Relaxed structures: In3GaAl2Sb6

Biaxial strain was applied to In3GaAl2Sb6 in the (100) plane. Positive strain is tensile. Indices refer to the conventional cell of the ordered crystal (Cm). The atoms and the rest of the lattice relaxed, so that the only stress is the imposed one.

In3GaAl2Sb6 (Cm), -0.8% biaxial strain in the (100) plane, relaxed in PBEsol (VASP):
{"group": "Cm", "cell": {"a": 14.911, "b": 4.449, "c": 12.549, "beta": 114.95}, "sites": [["Al", "2a", 0.0007, 0, 0.0005], ["Al", "2a", 0.3334, 0, 0.6658], ["Ga", "2a", 0.167, 0.5, 0.3333], ["In", "2a", 0.1659, 0.5, 0.8345], ["In", "2a", 0.3327, 0, 0.1683], ["In", "2a", 0.4991, 0.5, 0.5007], ["Sb", "2a", 0.0065, 0.5, 0.3733], ["Sb", "2a", 0.1617, 0, 0.2103], ["Sb", "2a", 0.1723, 0, 0.7065], ["Sb", "2a", 0.3272, 0.5, 0.541], ["Sb", "2a", 0.3391, 0.5, 0.0401], ["Sb", "2a", 0.4945, 0, 0.8757]]}

In3GaAl2Sb6 (Cm), +0.8% biaxial strain in the (100) plane, relaxed in PBEsol (VASP):
{"group": "Cm", "cell": {"a": 14.818, "b": 4.521, "c": 12.752, "beta": 115.51}, "sites": [["Al", "2a", 0.0008, 0, 0.0001], ["Al", "2a", 0.3337, 0, 0.6654], ["Ga", "2a", 0.1671, 0.5, 0.3331], ["In", "2a", 0.1658, 0.5, 0.8328], ["In", "2a", 0.3323, 0, 0.1664], ["In", "2a", 0.4992, 0.5, 0.499], ["Sb", "2a", 0.0061, 0.5, 0.3739], ["Sb", "2a", 0.1617, 0, 0.2116], ["Sb", "2a", 0.1722, 0, 0.7074], ["Sb", "2a", 0.3276, 0.5, 0.5424], ["Sb", "2a", 0.3388, 0.5, 0.041], ["Sb", "2a", 0.4946, 0, 0.877]]}

In3GaAl2Sb6 (Cm), +1.6% biaxial strain in the (100) plane, relaxed in PBEsol (VASP):
{"group": "Cm", "cell": {"a": 14.787, "b": 4.556, "c": 12.853, "beta": 115.83}, "sites": [["Al", "2a", 0.0009, 0, 0.9998], ["Al", "2a", 0.3338, 0, 0.6653], ["Ga", "2a", 0.1672, 0.5, 0.3329], ["In", "2a", 0.1657, 0.5, 0.8319], ["In", "2a", 0.3321, 0, 0.1655], ["In", "2a", 0.4991, 0.5, 0.4981], ["Sb", "2a", 0.0059, 0.5, 0.3743], ["Sb", "2a", 0.1618, 0, 0.2121], ["Sb", "2a", 0.1721, 0, 0.7078], ["Sb", "2a", 0.3278, 0.5, 0.5431], ["Sb", "2a", 0.3388, 0.5, 0.0414], ["Sb", "2a", 0.4948, 0, 0.8776]]}

In3GaAl2Sb6 (Cm), +1.6% biaxial strain in the (100) plane, other dimensions held, relaxed in PBEsol (VASP):
{"group": "Cm", "cell": {"a": 14.902, "b": 4.556, "c": 12.853, "beta": 115.57}, "sites": [["Al", "2a", 0.0007, 0, 0.9999], ["Al", "2a", 0.3335, 0, 0.6654], ["Ga", "2a", 0.167, 0.5, 0.333], ["In", "2a", 0.1658, 0.5, 0.8326], ["In", "2a", 0.3324, 0, 0.1662], ["In", "2a", 0.4992, 0.5, 0.4988], ["Sb", "2a", 0.0061, 0.5, 0.3741], ["Sb", "2a", 0.1618, 0, 0.2115], ["Sb", "2a", 0.1721, 0, 0.7076], ["Sb", "2a", 0.3277, 0.5, 0.5426], ["Sb", "2a", 0.3388, 0.5, 0.0412], ["Sb", "2a", 0.4948, 0, 0.877]]}
